Cubic Zn3AsSb from first principles

Zn3AsSb was derived from Ca3NSb (Pnma; itself made from Ca3NAs by substitution) by replacing N by As, then replacing Ca by Zn.

We optimised the atoms and lattice with plane-wave PBEsol in VASP, keeping the symmetry. We then ran r2SCAN (GPAW) on the result. For comparison we relaxed it with the machine-learned potential SevenNet-0.

Computing times, on virtual CPUs of a shared server
Method | k-points | One run
PBEsol (VASP) | 6×6×6 | not given
r2SCAN (GPAW) | 6×6×6 | 4.4 min on 2 CPUs
SevenNet-0 | n/a | under 1 s on 1 CPU
One run is the wall time to compute the 5-atom cell from scratch, at fixed geometry with those k-points, plus any analysis of its bands, orbitals and charges, which differs between methods.

A machine-learned potential finds that this structure, once disturbed, distorts and gains at least 370 meV per atom. The density of states is a broadened average over interpolated bands, and can be 20% or more from the value at the Fermi level itself. PBEsol: This metal's shear constants change too much with the k-mesh or smearing to give.

Property | Method and value
Formation energy (eV/atom) | PBEsol gives 0.429, SevenNet-0 gives 0.276
Volume per atom (Å³) | PBEsol gives 21.81, SevenNet-0 gives 22.97
Density of states at E_F (states/eV per atom) | PBEsol gives 0.91, r2SCAN gives 0.80
Highest phonon at Γ (cm⁻¹) | PBEsol gives 299, SevenNet-0 gives 300

It has no band gap in PBEsol, and the states at the Fermi level are mainly Sb p and Zn s. With 8×8×8 k-points in place of 6×6×6, PBEsol gives a density of states at E_F of 0.78 states/eV per atom.

At 0 K, PBEsol finds it unstable against strain. In PBEsol it is unstable against its elements.

The crystal is cubic (Pm-3m). Its primitive cell in POSCAR format:
Zn3AsSb
1.0
3.3781 0 3.3781
3.3781 0 -3.3781
0 4.7773 0
As Zn Sb
1 3 1
Direct
0.5 0 0.5
0.5 0.5 0.5
0 0 0.5
0.5 0 0
0 0.5 0